Crystal record: HoInV2O8 (P4/nnc)

The starting structure is that of SmTlMo2O8 (P4/nnc), with Sm replaced by Ho, Mo replaced by V, and Tl replaced by In.

Method
VASP relaxed the atoms and the lattice in PBE+U, with PBE PAW potentials (O, V_pv, In_d, Ho_3), a 520 eV cutoff, Gaussian smearing of 0.05 eV, U = 3.25 eV on V d and 4×4×3 k-points along the computed cell's own vectors. r2SCAN was run once at that geometry, with no U, from the same starting spins. The spins are collinear and spin–orbit coupling is left out, so no moment has an orbital part. An atom's moment is the part within a sphere round it, so the atoms' moments needn't add up to the cell's.

Computing times, on virtual CPUs of a shared Intel Xeon server
Method | k-points | Work | Runs | Total CPU time
PBE+U (VASP) | 4×4×3 | 1 cell of 24 atoms, relaxed | 4 | 89 min
r2SCAN (VASP) | 4×4×3 | 1 cell of 24 atoms, fixed geometry | 1 | 46 min
A total includes any relaxation, mostly from another method's geometry, and further runs for band edges, spin states, other properties or references, whose cells and meshes can differ.

The 4f electrons of Ho are frozen in the core, as in Ho³⁺, so no computed moment includes theirs. By Hund's rules the free ion has 10 μB, from spin and orbit together, and a crystal's field can lower that. The PBE+U formation energy is against the pure elements, each relaxed by the same method but with no U on V. It includes the fitted corrections of Wang et al. (2021) that the Materials Project uses: −0.687 eV for each O and −1.700 eV for each V. In a test on known compounds, such values lay typically 0.05 eV per atom from measured enthalpies, and over 0.18 in one case of ten. It doesn't show whether the crystal is stable against other compounds.

Results
Property | Method and value
Net spin moment of the 24-atom cell, without the 4f electrons of Ho | PBE+U gives 0.00 μB, r2SCAN gives 0.00 μB
Formation energy | PBE+U gives −2.605 eV/atom
Volume | PBE+U gives 11.62 Å³ per atom

In PBE+U the state given has no atom with a moment of 0.1 μB or more, and a gap at the computed k-points. Its spins started with sizes of 3 μB on V. The crystal was first relaxed from a start with parallel spins, and two other patterns of signs were then tried at that geometry. Both ended with much the same moments as the first. An order that wasn't tried may lie lower. The relaxation kept the symmetry of the atoms and their starting spins. Any distortions of under 0.02 Å were then averaged out.

Structure
The crystal is tetragonal (P4/nnc). Its 24-atom cell in POSCAR format:
HoInV2O8
1.0
5.3884 0 0
0 5.3884 0
0 0 9.604
O V In Ho
16 4 2 2
Direct
0.827 0.3219 0.129
0.173 0.6781 0.129
0.3219 0.827 0.871
0.3219 0.173 0.129
0.6781 0.827 0.129
0.173 0.3219 0.871
0.827 0.6781 0.871
0.6781 0.173 0.871
0.8219 0.327 0.629
0.673 0.8219 0.629
0.327 0.1781 0.629
0.8219 0.673 0.371
0.1781 0.327 0.371
0.1781 0.673 0.629
0.327 0.8219 0.371
0.673 0.1781 0.371
0.5 0 0.25
0 0.5 0.25
0.5 0 0.75
0 0.5 0.75
0.5 0.5 0.5
0 0 0
0.5 0.5 0
0 0 0.5

Spin moments in μB, without the 4f electrons of Ho, in the same order of atoms:
PBE+U: 0.00 0.00 0.00 0.00 0.00 0.00 0.00 0.00 0.00 0.00 0.00 0.00 0.00 0.00 0.00 0.00 0.00 0.00 0.00 0.00 0.00 0.00 0.00 0.00
r2SCAN: 0.00 0.00 0.00 0.00 0.00 0.00 0.00 0.00 0.00 0.00 0.00 0.00 0.00 0.00 0.00 0.00 0.00 0.00 0.00 0.00 0.00 0.00 0.00 0.00